Relaxed structures: CuAsS

In CuAsS, every Cu atom was replaced by Mn, Ag or Au. Each began in the structure of CuAsS, and the atoms and the lattice relaxed within its symmetry.

AgAsS (Pnma), relaxed in PBE (VASP):
{"group": "Pnma", "cell": {"a": 12.053, "b": 3.983, "c": 6.049}, "sites": [["Ag", "4c", 0.1671, 0.75, 0.9408], ["As", "4c", 0.0114, 0.75, 0.6352], ["S", "4c", 0.1573, 0.25, 0.2047]]}

AgAsS (Pnma), held on the lattice of CuAsS, relaxed in PBE (VASP):
{"group": "Pnma", "cell": {"a": 11.43, "b": 3.83, "c": 5.471}, "sites": [["Ag", "4c", 0.227, 0.75, 0.9302], ["As", "4c", 0.0384, 0.75, 0.6262], ["S", "4c", 0.1187, 0.25, 0.1246]]}
